Computed properties of Sc2SbS (Pmmn)

Sc2SbS was built from Sc2SbSe (Pmmn) by replacing Se by S.

How was it computed?
Our DFT code relaxed the cell in r2SCAN, with our DFT code's soft PAW datasets, plane waves to 500 eV, Gaussian smearing of 0.1 eV. A copy was also relaxed with the hybrid HSE06 (our DFT code), PBEsol (our DFT code) and the machine-learned potential PET-OMAD-S.

Computing times, on virtual CPUs of a shared AMD EPYC server
Method | k-points | One run
r2SCAN (our DFT code) | 10×6×6 | 2 min on 1 CPU
PBEsol (our DFT code) | 10×6×6 | 45 s on 1 CPU
OFR2 (VASP) | 10×6×6 | not given
r2SCAN+D3(BJ)-ATM (our DFT code) | 10×6×6 | 83 s on 1 CPU
HSE06 (our DFT code) | 8×5×5 | 86 s on 4 CPUs
HSEsol (our DFT code) | 8×5×5 | 2.5 min on 4 CPUs
PET-OMAD-S | n/a | under 1 s on 1 CPU
One run is the wall time to compute the 8-atom cell from scratch, at fixed geometry with those k-points, plus any analysis of its bands, orbitals and charges, which differs between methods.

The formation energy's elemental references include the S8 molecule. HSE06 tends to make a metal's bands too wide and its moments too large, so a GGA is often nearer to measurement. The density of states is a broadened average over interpolated bands, and can be 20% or more from the value at the Fermi level itself.

Where are the atoms?
The crystal is orthorhombic (Pmmn). Its primitive cell in extended XYZ format, in Å:
8
Lattice="3.9049 0 0 0 6.5302 0 0 0 6.8752" pbc="T T T"
Sc 0 4.926 1.546
Sc 1.952 4.87 5.329
Sc 0 1.605 1.546
Sc 1.952 1.661 5.329
S 0 3.265 6.339
S 1.952 0 0.537
Sb 0 0 3.992
Sb 1.952 3.265 2.883

What does the calculation predict?
Formation energy (eV/atom): r2SCAN gives −1.562, HSE06 gives −1.509, PBEsol gives −1.425, PET-OMAD-S gives −1.423
Volume per atom (Å³): r2SCAN gives 21.91, HSE06 gives 21.72, PBEsol gives 21.03, PET-OMAD-S gives 21.07
Bulk modulus (GPa): r2SCAN gives 80, PBEsol gives 83, PET-OMAD-S gives 77
Density of states at E_F (states/eV per atom): r2SCAN gives 0.46, HSE06 gives 0.39, PBEsol gives 0.55
Shear modulus (GPa): r2SCAN gives 52, PBEsol gives 50, PET-OMAD-S gives 46
Debye temperature from elasticity (K): r2SCAN gives 396, PBEsol gives 386, PET-OMAD-S gives 371

It has no band gap in r2SCAN, and the states at the Fermi level are mainly Sc d. It has none in HSE06 or HSEsol either.

What is known of its stability?
At 0 K, PBEsol finds no imaginary vibration at the zone centre.